Relaxed structures: In2PSb

In In2PSb, every P atom was replaced by N or As. Each began in the structure of In2PSb, and the atoms and the lattice relaxed within its symmetry.

In2PSb (P-4m2), relaxed in vdW-DF-cx (SIESTA):
{"group": "P-4m2", "cell": {"a": 4.421, "c": 6.273}, "sites": [["In", "2g", 0, 0.5, 0.274], ["P", "1d", 0, 0, 0.5], ["Sb", "1b", 0.5, 0.5, 0]]}

In2NSb (P-4m2), relaxed in PBE (our DFT code):
{"group": "P-4m2", "cell": {"a": 3.949, "c": 6.356}, "sites": [["In", "2g", 0, 0.5, 0.3259], ["N", "1d", 0, 0, 0.5], ["Sb", "1b", 0.5, 0.5, 0]]}

In2NSb (P-4m2), relaxed in r2SCAN (our DFT code):
{"group": "P-4m2", "cell": {"a": 3.963, "c": 6.1}, "sites": [["In", "2g", 0, 0.5, 0.3243], ["N", "1d", 0, 0, 0.5], ["Sb", "1b", 0.5, 0.5, 0]]}

In2NSb (P-4m2), relaxed in vdW-DF-cx (SIESTA):
{"group": "P-4m2", "cell": {"a": 3.943, "c": 6.31}, "sites": [["In", "2g", 0, 0.5, 0.3242], ["N", "1d", 0, 0, 0.5], ["Sb", "1b", 0.5, 0.5, 0]]}

In2AsSb (P-4m2), relaxed in vdW-DF-cx (SIESTA):
{"group": "P-4m2", "cell": {"a": 4.502, "c": 6.368}, "sites": [["As", "1d", 0, 0, 0.5], ["In", "2g", 0, 0.5, 0.266], ["Sb", "1b", 0.5, 0.5, 0]]}

In2AsSb (P-4m2), held on the lattice of In2PSb, relaxed in PBE (our DFT code):
{"group": "P-4m2", "cell": {"a": 4.447, "c": 6.315}, "sites": [["As", "1d", 0, 0, 0.5], ["In", "2g", 0, 0.5, 0.2669], ["Sb", "1b", 0.5, 0.5, 0]]}

In2AsSb (P-4m2), held on the lattice of In2PSb, relaxed in vdW-DF-cx (SIESTA):
{"group": "P-4m2", "cell": {"a": 4.423, "c": 6.269}, "sites": [["As", "1d", 0, 0, 0.5], ["In", "2g", 0, 0.5, 0.2665], ["Sb", "1b", 0.5, 0.5, 0]]}
